Crystal record: Al2Hf2O7 (C2/m)

The starting structure is that of Y2Hf2O7 (C2/m), with Y replaced by Al.

Method
Structure relaxed by r2SCAN in the program VASP. Also run on that structure: the hybrid HSE06@PBE (GPAW). Relaxed separately: PBEsol (VASP) and the machine-learned potential MACE-MPA-0.

Computing times, on virtual CPUs of a shared Intel Xeon server
Method | k-points | One run
r2SCAN (VASP) | 6×6×6 | not given
r2SCAN (GPAW) | 6×6×6 | 6.7 min on 8 CPUs
PBEsol (VASP) | 6×6×6 | not given
mBJ (VASP) | 6×6×6 | not given
HSE06@PBE (GPAW) | 3×3×3 | 4 min on 2 CPUs
MACE-MPA-0 | n/a | under 1 s on 1 CPU
One run is the wall time to compute the 11-atom cell from scratch, at fixed geometry with those k-points, plus any analysis of its bands, orbitals and charges, which differs between methods.

A machine-learned potential finds that this structure, once disturbed, distorts and gains at least 186 meV per atom.

Structure
data_Al2Hf2O7
_symmetry_space_group_name_H-M 'C2/m'
_symmetry_Int_Tables_number 12
_cell_length_a 7.487
_cell_length_b 7.203
_cell_length_c 5.191
_cell_angle_alpha 90
_cell_angle_beta 107.07
_cell_angle_gamma 90
loop_
_atom_site_label
_atom_site_fract_x
_atom_site_fract_y
_atom_site_fract_z
O1 0.1941 0.2257 0.2316
O2 0.4769 0 0.232
O3 0 0 0.5
Al1 0 0.3164 0
Hf1 0.2524 0 0.4635

Hf has 7 O at 1.95 to 2.49 Å; Al has 4 O at 1.72 to 1.83 Å.

Stability
At 0 K, MACE-MPA-0 finds it unstable, with imaginary vibration at the zone centre (down to 43i cm⁻¹).

Properties
Property | r2SCAN | HSE06@PBE | PBEsol | MACE-MPA-0
Band gap (eV) | 4.23 | 5.41 | 3.43 | n/a
Formation energy (eV/atom) | −3.403 | n/a | −3.165 | −3.262
Volume per atom (Å³) | 12.16 | n/a | 11.96 | 12.74
Harmonic-mean electron mass (m_e) | 0.603 | n/a | 0.505 | n/a
Harmonic-mean hole mass (m_e) | 1.64 | n/a | 1.61 | n/a

In r2SCAN the gap is direct; the valence edge is mainly O p.